Relaxed structures: GeSi3

The amount of Sb in GeSi3 was varied, by putting it in place of one Ge atom in cells of 32 and 16 atoms. In each cell the atoms and the lattice relaxed.

Sb substituting for Ge in GeSi3 (C2), 12.5% Sb, relaxed in PBE (VASP):
32
Lattice="0.0098 0.0153 9.5472 4.8036 -6.7805 -4.7795 4.8009 6.7632 -4.7578" pbc="T T T"
Si 6.929 -0.631 -5.988
Ge 6.03 -2.684 -5.039
Ge 6.009 3.996 -5.007
Ge 8.371 0.673 -4.512
Si 4.645 -6.072 -3.579
Si 4.604 0.675 -3.567
Si 7.494 2.735 -3.545
Si 3.602 -4.11 -2.598
Si 8.408 -0.744 -2.565
Si 3.6 2.615 -2.523
Si 6.008 -0.766 -2.228
Si 1.996 -0.736 -1.313
Si 4.968 -2.68 -1.19
Si 6.953 2.766 -1.238
Si 5 4.066 -1.18
Ge 6.232 0.651 -0.291
Sb 3.577 0.732 0.181
Si 4.62 -2.7 1.199
Si 4.65 4.101 1.21
Si 7.553 -0.656 1.27
Si 2.638 2.903 1.315
Si 3.608 -0.801 2.298
Si 6.012 -4.12 2.58
Si 1.204 -0.734 2.579
Si 6.01 2.634 2.564
Si 4.966 -6.059 3.574
Si 5.001 0.695 3.591
Si 2.096 2.778 3.61
Ge 1.227 0.691 4.519
Ge 3.575 -2.672 4.991
Ge 3.57 4.052 5.072
Si 2.672 -0.629 5.968

Sb substituting for Ge in GeSi3 (C2), 25% Sb, relaxed in PBE (VASP):
16
Lattice="4.8414 -0.0248 -4.7734 0.0032 -6.8064 -0.0319 -4.8516 -0.0202 -4.7837" pbc="T T T"
Si -0.174 -6.143 -8.378
Si -1.22 -4.205 -7.334
Si 1.21 -0.799 -7.012
Si -2.842 -0.747 -6.096
Si 2.12 -4.019 -5.986
Si 0.161 -2.72 -5.979
Ge 1.421 -6.169 -5.112
Ge -3.648 -2.783 -5.068
Sb -1.242 -6.082 -4.641
Ge 3.593 -2.749 -4.519
Si -0.163 -2.702 -3.587
Si -2.177 -3.906 -3.502
Si 2.757 -0.679 -3.549
Si -1.217 -0.821 -2.484
Si 1.208 -4.182 -2.244
Si 0.156 -6.104 -1.221
